Tetragonal La2NbAsO8 from first principles

This crystal was modelled from LaVO4 (I41/amd) by replacing V by Nb, then replacing 50% of the Nb by As in an ordered pattern.

Structure relaxed by HSE06 in our DFT code. Relaxed separately: r2SCAN (our DFT code), the machine-learned potential MACE-MPA-0+D3(BJ) and r2SCAN+rVV10 (our DFT code).

Computing times, on virtual CPUs of a shared AMD EPYC server
Method | k-points | One run
HSE06 (our DFT code) | 5×5×5 | 66 s on 4 CPUs
r2SCAN (our DFT code) | 5×5×5 | 52 s on 1 CPU
r2SCAN+rVV10 (our DFT code) | 5×5×5 | 27 s on 1 CPU
MS-PBEl (VASP) | 5×5×5 | not given
HISS (our DFT code) | 3×3×3 | 1.7 min on 1 CPU
MACE-MPA-0+D3(BJ) | n/a | under 1 s on 1 CPU
One run is the wall time to compute the 12-atom cell from scratch, at fixed geometry with those k-points, plus any analysis of its bands, orbitals and charges, which differs between methods. Semilocal runs correct the energies, forces and stresses of HISS (our DFT code) for a coarse k-mesh, and a single run's time leaves them out.

data_La2NbAsO8
_symmetry_space_group_name_H-M 'I-4m2'
_symmetry_Int_Tables_number 119
_cell_length_a 7.502
_cell_length_b 7.502
_cell_length_c 6.704
_cell_angle_alpha 90
_cell_angle_beta 90
_cell_angle_gamma 90
loop_
_atom_site_label
_atom_site_fract_x
_atom_site_fract_y
_atom_site_fract_z
O1 0 0.1744 0.3401
O2 0.317 0 0.0686
As1 0 0 0.5
Nb1 0.5 0 0.25
La1 0 0.5 0.25
La2 0 0 0

La has 8 O at 2.42 to 2.63 Å; Nb has 4 O at 1.83 Å; As has 4 O at 1.69 Å.

Property | Method and value
Band gap (eV) | HSE06 gives 6.10, r2SCAN gives 4.89, r2SCAN+rVV10 gives 4.89
Formation energy (eV/atom) | HSE06 gives −2.858, r2SCAN gives −2.972, MACE-MPA-0+D3(BJ) gives −2.914, r2SCAN+rVV10 gives −3.003
Volume per atom (Å³) | HSE06 gives 15.72, r2SCAN gives 15.78, MACE-MPA-0+D3(BJ) gives 15.91, r2SCAN+rVV10 gives 15.63
Bulk modulus (GPa) | MACE-MPA-0+D3(BJ) gives 117
Harmonic-mean electron mass (m_e) | r2SCAN gives 1.899, r2SCAN+rVV10 gives 1.213
Shear modulus (GPa) | MACE-MPA-0+D3(BJ) gives 34

In HSE06 the gap is indirect.

At 0 K, HSE06 finds no imaginary vibration at the zone centre.